Relaxed structures: Ir6Pt

A uniaxial stress strained Ir6Pt along [0001]. Positive strain is tensile. Indices refer to the conventional cell of the ordered crystal (R-3m). On the cubic axes of the simpler crystal in which Ir and Pt aren't told apart, [0001] is of the type <111>. The atoms and the rest of the lattice relaxed, so that the only stress is the imposed one.

Ir6Pt (R-3m), -0.5% uniaxial strain along [0001], relaxed in PBE (Quantum ESPRESSO):
{"group": "R-3m", "cell": {"a": 2.748, "c": 46.849}, "sites": [["Ir", "6c", 0, 0, 0.0711], ["Ir", "6c", 0, 0, 0.2155], ["Ir", "6c", 0, 0, 0.357], ["Pt", "3b", 0, 0, 0.5]]}

Ir6Pt (R-3m), +0.5% uniaxial strain along [0001], relaxed in PBE (Quantum ESPRESSO):
{"group": "R-3m", "cell": {"a": 2.742, "c": 47.32}, "sites": [["Ir", "6c", 0, 0, 0.071], ["Ir", "6c", 0, 0, 0.2157], ["Ir", "6c", 0, 0, 0.357], ["Pt", "3b", 0, 0, 0.5]]}

Ir6Pt (R-3m), +1% uniaxial strain along [0001], relaxed in PBE (Quantum ESPRESSO):
{"group": "R-3m", "cell": {"a": 2.739, "c": 47.556}, "sites": [["Ir", "6c", 0, 0, 0.071], ["Ir", "6c", 0, 0, 0.2158], ["Ir", "6c", 0, 0, 0.3569], ["Pt", "3b", 0, 0, 0.5]]}

Ir6Pt (R-3m), +1% uniaxial strain along [0001], other dimensions held, relaxed in PBE (Quantum ESPRESSO):
{"group": "R-3m", "cell": {"a": 2.745, "c": 47.556}, "sites": [["Ir", "6c", 0, 0, 0.071], ["Ir", "6c", 0, 0, 0.2158], ["Ir", "6c", 0, 0, 0.3569], ["Pt", "3b", 0, 0, 0.5]]}
